Relaxed structures: MgO

Shear strain was applied to MgO between [1-100] and [0001]. The strain is the decrease of the right angle between them, in hundredths of a radian. Only the atoms relaxed in the strained cells.

MgO (P63mc), relaxed in PBE (VASP):
{"group": "P6_3mc", "cell": {"a": 3.312, "c": 5.112}, "sites": [["Mg", "2b", "1/3", "2/3", 0.9938], ["O", "2b", "1/3", "2/3", 0.6016]]}

MgO (P63mc), +1.8% shear strain between [1-100] and [0001], relaxed in PBE (VASP):
{"group": "Cm", "cell": {"a": 5.737, "b": 3.312, "c": 5.112, "beta": 91.03}, "sites": [["Mg", "2a", 0.166, 0.5, 0.9938], ["Mg", "2a", 0.3327, 0, 0.4938], ["O", "2a", 0.1673, 0.5, 0.6016], ["O", "2a", 0.334, 0, 0.1016]]}

MgO (P63mc), +1.8% shear strain between [1-100] and [0001], relaxed in r2SCAN+D4 (our DFT code):
{"group": "Cm", "cell": {"a": 5.688, "b": 3.284, "c": 5.012, "beta": 91.03}, "sites": [["Mg", "2a", 0.1661, 0.5, 0.9956], ["Mg", "2a", 0.3327, 0, 0.4956], ["O", "2a", 0.1673, 0.5, 0.5998], ["O", "2a", 0.3339, 0, 0.0998]]}

MgO (P63mc), +3.6% shear strain between [1-100] and [0001], relaxed in PBE (VASP):
{"group": "Cm", "cell": {"a": 5.737, "b": 3.312, "c": 5.113, "beta": 92.06}, "sites": [["Mg", "2a", 0.1654, 0.5, 0.9937], ["Mg", "2a", 0.332, 0, 0.4937], ["O", "2a", 0.168, 0.5, 0.6017], ["O", "2a", 0.3346, 0, 0.1017]]}

MgO (P63mc), +3.6% shear strain between [1-100] and [0001], relaxed in r2SCAN+D4 (our DFT code):
{"group": "Cm", "cell": {"a": 5.688, "b": 3.284, "c": 5.012, "beta": 92.06}, "sites": [["Mg", "2a", 0.1655, 0.5, 0.9955], ["Mg", "2a", 0.3321, 0, 0.4955], ["O", "2a", 0.1679, 0.5, 0.5999], ["O", "2a", 0.3345, 0, 0.0999]]}

MgO (P63mc), +5.4% shear strain between [1-100] and [0001], relaxed in PBE (VASP):
{"group": "Cm", "cell": {"a": 5.739, "b": 3.312, "c": 5.114, "beta": 93.09}, "sites": [["Mg", "2a", 0.1649, 0.5, 0.9936], ["Mg", "2a", 0.3313, 0, 0.4936], ["O", "2a", 0.1687, 0.5, 0.6018], ["O", "2a", 0.3352, 0, 0.1018]]}

MgO (P63mc), +5.4% shear strain between [1-100] and [0001], relaxed in r2SCAN+D4 (our DFT code):
{"group": "Cm", "cell": {"a": 5.69, "b": 3.284, "c": 5.013, "beta": 93.09}, "sites": [["Mg", "2a", 0.1649, 0.5, 0.9954], ["Mg", "2a", 0.3314, 0, 0.4954], ["O", "2a", 0.1686, 0.5, 0.6], ["O", "2a", 0.3351, 0, 0.1]]}
